Relaxed structures: W2Mo2S5Te3

In W2Mo2S5Te3, every Mo atom was replaced by V or Ta. Each began in the structure of W2Mo2S5Te3, and the atoms and the lattice relaxed within its symmetry.

W2V2S5Te3 (P3m1), spin-polarized, relaxed in rev-vdW-DF2 (VASP):
{"group": "P3m1", "cell": {"a": 3.306, "c": 25.653}, "sites": [["S", "1b", "1/3", "2/3", 0.3137], ["S", "1b", "1/3", "2/3", 0.8095], ["S", "1c", "2/3", "1/3", 0.0601], ["S", "1c", "2/3", "1/3", 0.5735], ["S", "1c", "2/3", "1/3", 0.693], ["Te", "1b", "1/3", "2/3", 0.4479], ["Te", "1b", "1/3", "2/3", 0.9362], ["Te", "1c", "2/3", "1/3", 0.1867], ["V", "1b", "1/3", "2/3", 0.1122], ["V", "1c", "2/3", "1/3", 0.8616], ["W", "1b", "1/3", "2/3", 0.6332], ["W", "1c", "2/3", "1/3", 0.3724]]}

W2Ta2S5Te3 (P3m1), relaxed in rev-vdW-DF2 (VASP):
{"group": "P3m1", "cell": {"a": 3.368, "c": 25.976}, "sites": [["S", "1b", "1/3", "2/3", 0.3174], ["S", "1b", "1/3", "2/3", 0.8032], ["S", "1c", "2/3", "1/3", 0.0589], ["S", "1c", "2/3", "1/3", 0.5718], ["S", "1c", "2/3", "1/3", 0.6883], ["Ta", "1b", "1/3", "2/3", 0.1163], ["Ta", "1c", "2/3", "1/3", 0.8604], ["Te", "1b", "1/3", "2/3", 0.448], ["Te", "1b", "1/3", "2/3", 0.9378], ["Te", "1c", "2/3", "1/3", 0.1935], ["W", "1b", "1/3", "2/3", 0.63], ["W", "1c", "2/3", "1/3", 0.3744]]}

W2V2S5Te3 (P3m1), held on the lattice of W2Mo2S5Te3, spin-polarized, relaxed in r2SCAN+D3(BJ) (VASP):
{"group": "P3m1", "cell": {"a": 3.297, "c": 25.957}, "sites": [["S", "1b", "1/3", "2/3", 0.3151], ["S", "1b", "1/3", "2/3", 0.8095], ["S", "1c", "2/3", "1/3", 0.0612], ["S", "1c", "2/3", "1/3", 0.5745], ["S", "1c", "2/3", "1/3", 0.6917], ["Te", "1b", "1/3", "2/3", 0.4465], ["Te", "1b", "1/3", "2/3", 0.9346], ["Te", "1c", "2/3", "1/3", 0.1862], ["V", "1b", "1/3", "2/3", 0.1133], ["V", "1c", "2/3", "1/3", 0.8615], ["W", "1b", "1/3", "2/3", 0.6331], ["W", "1c", "2/3", "1/3", 0.3726]]}

W2V2S5Te3 (P3m1), held on the lattice of W2Mo2S5Te3, spin-polarized, relaxed in rev-vdW-DF2 (VASP):
{"group": "P3m1", "cell": {"a": 3.3, "c": 25.925}, "sites": [["S", "1b", "1/3", "2/3", 0.3142], ["S", "1b", "1/3", "2/3", 0.8101], ["S", "1c", "2/3", "1/3", 0.0604], ["S", "1c", "2/3", "1/3", 0.5741], ["S", "1c", "2/3", "1/3", 0.6926], ["Te", "1b", "1/3", "2/3", 0.4473], ["Te", "1b", "1/3", "2/3", 0.9358], ["Te", "1c", "2/3", "1/3", 0.186], ["V", "1b", "1/3", "2/3", 0.1121], ["V", "1c", "2/3", "1/3", 0.8618], ["W", "1b", "1/3", "2/3", 0.6333], ["W", "1c", "2/3", "1/3", 0.3724]]}
